Cs2KCdF6 (C2/m)

The starting structure is a calculated one from the Alexandria database (agm002362651).

We optimised the atoms and lattice with plane-wave PBEsol, keeping the symmetry. For comparison we relaxed it with the hybrid HSE06, the machine-learned potential SevenNet-0 and the hybrid HISS.

Computing times, on virtual CPUs of a shared AMD EPYC server
Method | k-points | One run
PBEsol | 6×6×6 | 56 s on 1 CPU
r2SCAN | 6×6×6 | 52 s on 1 CPU
HISS | 6×6×6 | 51 s on 6 CPUs
HSE06 | 6×6×6 | 55 s on 6 CPUs
SevenNet-0 | n/a | under 1 s on 1 CPU
One run is the wall time to compute the 10-atom cell from scratch, at fixed geometry with those k-points, plus any analysis of its bands, orbitals and charges, which differs between methods.

HSE06 tends to make a metal's bands too wide and its moments too large, so a GGA is often nearer to measurement. HISS tends to make a metal's bands too wide and its moments too large, so a GGA is often nearer to measurement. HISS is a doubly range-separated hybrid on PBE, with exact exchange only at middle range. The density of states is a broadened average over interpolated bands, and can be 20% or more from the value at the Fermi level itself.

Property | Method and value
Formation energy (eV/atom) | PBEsol gives −2.339, HSE06 gives −2.315, SevenNet-0 gives −2.351
Volume per atom (Å³) | PBEsol gives 19.82, HSE06 gives 20.69, SevenNet-0 gives 21.70, HISS gives 20.24
Density of states at E_F (states/eV per atom) | PBEsol gives 0.92, HSE06 gives 0.94, HISS gives 0.53
Highest phonon at Γ (cm⁻¹) | PBEsol gives 413, HSE06 gives 405, SevenNet-0 gives 347

It has no band gap in PBEsol, and the states at the Fermi level are mainly F p. It has none in HISS or HSE06 either.

At 0 K, PBEsol finds almost no stiffness against one strain. r2SCAN in a DFT program relaxes the crystal into a higher symmetry, or very nearly so.

data_Cs2KCdF6
_symmetry_space_group_name_H-M 'C2/m'
_symmetry_Int_Tables_number 12
_cell_length_a 11.33
_cell_length_b 6.523
_cell_length_c 6.574
_cell_angle_alpha 90
_cell_angle_beta 125.34
_cell_angle_gamma 90
loop_
_atom_site_label
_atom_site_fract_x
_atom_site_fract_y
_atom_site_fract_z
F1 0.2707 0 0.2398
F2 0.016 0.2694 0.2876
K1 0 0 0
Cd1 0 0.5 0.5
Cs1 0.2494 0 0.7487